Relaxed structures: Ti2MnFe

Biaxial strain was applied to Ti2MnFe in the (001) plane. Positive strain is tensile. The atoms and the rest of the lattice relaxed, so that the only stress is the imposed one.

Ti2MnFe (P4/mmm), +0.75% biaxial strain in the (001) plane, spin-polarized, relaxed in PBE:
{"group": "P4/mmm", "cell": {"a": 2.989, "c": 5.922}, "sites": [["Fe", "1c", 0.5, 0.5, 0], ["Mn", "1d", 0.5, 0.5, 0.5], ["Ti", "2g", 0, 0, 0.25]]}

Ti2MnFe (P4/mmm), +1.5% biaxial strain in the (001) plane, spin-polarized, relaxed in PBE:
{"group": "P4/mmm", "cell": {"a": 3.012, "c": 5.898}, "sites": [["Fe", "1c", 0.5, 0.5, 0], ["Mn", "1d", 0.5, 0.5, 0.5], ["Ti", "2g", 0, 0, 0.2501]]}

Ti2MnFe (P4/mmm), +2.25% biaxial strain in the (001) plane, spin-polarized, relaxed in PBE:
{"group": "P4/mmm", "cell": {"a": 3.034, "c": 5.874}, "sites": [["Fe", "1c", 0.5, 0.5, 0], ["Mn", "1d", 0.5, 0.5, 0.5], ["Ti", "2g", 0, 0, 0.2502]]}

Ti2MnFe (P4/mmm), +2.25% biaxial strain in the (001) plane, other dimensions held, spin-polarized, relaxed in PBE:
{"group": "P4/mmm", "cell": {"a": 3.034, "c": 5.947}, "sites": [["Fe", "1c", 0.5, 0.5, 0], ["Mn", "1d", 0.5, 0.5, 0.5], ["Ti", "2g", 0, 0, 0.2499]]}
